Crystal record: HfTiNbRuN4 (P2/m)

This crystal was built from HfTiNb2N4 (P2/m; itself made from HfN by substitution) by making a 1 + 1 superlattice of Nb and Ta (010) planes ({11-20} on the underlying hexagonal axes), then replacing Ta by Ru.

How was it computed?
VASP relaxed the cell in PBEsol, with PBE PAW potentials (N, Ti_sv, Nb_sv, Ru_pv, Hf_pv), a 520 eV cutoff, Gaussian smearing of 0.1 eV. A copy was also relaxed with the machine-learned potential PET-OMat-S.

Computing times, on virtual CPUs of a shared server
Method | k-points | One run
PBEsol (VASP) | 12×7×7 | 2.6 min on 2 CPUs
r2SCAN (VASP) | 12×7×7 | 5.4 min on 2 CPUs
PET-OMat-S | n/a | under 1 s on 1 CPU
One run is the wall time to compute the 8-atom cell from scratch, at fixed geometry with those k-points, plus any analysis of its bands, orbitals and charges, which differs between methods.

A machine-learned potential finds that this structure, once disturbed, distorts and gains at least 15 meV per atom. The density of states is a broadened average over interpolated bands, and can be 20% or more from the value at the Fermi level itself.

Where are the atoms?
data_HfTiNbRuN4
_symmetry_space_group_name_H-M 'P2/m'
_symmetry_Int_Tables_number 10
_cell_length_a 5.219
_cell_length_b 3.12
_cell_length_c 5.359
_cell_angle_alpha 90
_cell_angle_beta 109.71
_cell_angle_gamma 90
loop_
_atom_site_label
_atom_site_fract_x
_atom_site_fract_y
_atom_site_fract_z
N1 0.7446 0 0.2534
N2 0.257 0.5 0.2594
Ti1 0.5 0 0.5
Ru1 0 0 0
Nb1 0 0.5 0.5
Hf1 0.5 0.5 0

What does the calculation predict?
Formation energy (eV/atom): PBEsol gives −1.124, PET-OMat-S gives −0.972
Volume per atom (Å³): PBEsol gives 10.27, PET-OMat-S gives 10.62
Bulk modulus (GPa): PET-OMat-S gives 267
Density of states at E_F (states/eV per atom): PBEsol gives 0.74

It has no band gap in PBEsol.

What is known of its stability?
At 0 K, PET-OMat-S finds it unstable, with imaginary vibration at the zone centre (down to 155i cm⁻¹).